Relaxed structures: La6WO12

In La6WO12, every La atom was replaced by Ce or Tl. Each began in the structure of La6WO12, and the atoms and the lattice relaxed within its symmetry.

La6WO12 (R-3), relaxed in HSE06 (VASP):
{"group": "R-3", "cell": {"a": 10.276, "c": 9.911}, "sites": [["La", "18f", 0.0471, 0.2557, 0.648], ["O", "18f", 0.037, 0.2276, 0.4046], ["O", "18f", 0.0389, 0.1747, 0.8937], ["W", "3a", 0, 0, 0]]}

La6WO12 (R-3), relaxed in PBEsol (VASP):
{"group": "R-3", "cell": {"a": 10.217, "c": 9.861}, "sites": [["La", "18f", 0.0478, 0.2565, 0.6483], ["O", "18f", 0.0379, 0.2277, 0.4047], ["O", "18f", 0.04, 0.1772, 0.8932], ["W", "3a", 0, 0, 0]]}

La6WO12 (R-3), relaxed in r2SCAN (VASP):
{"group": "R-3", "cell": {"a": 10.301, "c": 9.927}, "sites": [["La", "18f", 0.0475, 0.256, 0.6485], ["O", "18f", 0.037, 0.2275, 0.4043], ["O", "18f", 0.04, 0.1757, 0.8934], ["W", "3a", 0, 0, 0]]}

Tl6WO12 (R-3), held on the lattice of La6WO12, relaxed in HSE06 (VASP):
{"group": "R-3", "cell": {"a": 10.277, "c": 9.911}, "sites": [["O", "18f", 0.003, 0.7604, 0.5955], ["O", "18f", 0.0402, 0.1718, 0.8896], ["Tl", "18f", 0.0434, 0.4494, 0.3259], ["W", "3a", 0, 0, 0]]}

Tl6WO12 (R-3), held on the lattice of La6WO12, relaxed in PBEsol (VASP):
{"group": "R-3", "cell": {"a": 10.217, "c": 9.861}, "sites": [["O", "18f", 0.0078, 0.233, 0.4031], ["O", "18f", 0.0339, 0.1725, 0.8889], ["Tl", "18f", 0.0568, 0.4498, 0.3214], ["W", "3a", 0, 0, 0]]}

Tl6WO12 (R-3), held on the lattice of La6WO12, relaxed in r2SCAN (VASP):
{"group": "R-3", "cell": {"a": 10.302, "c": 9.928}, "sites": [["O", "18f", 0.0024, 0.2368, 0.4044], ["O", "18f", 0.0389, 0.1726, 0.8896], ["Tl", "18f", 0.0501, 0.45, 0.3243], ["W", "3a", 0, 0, 0]]}
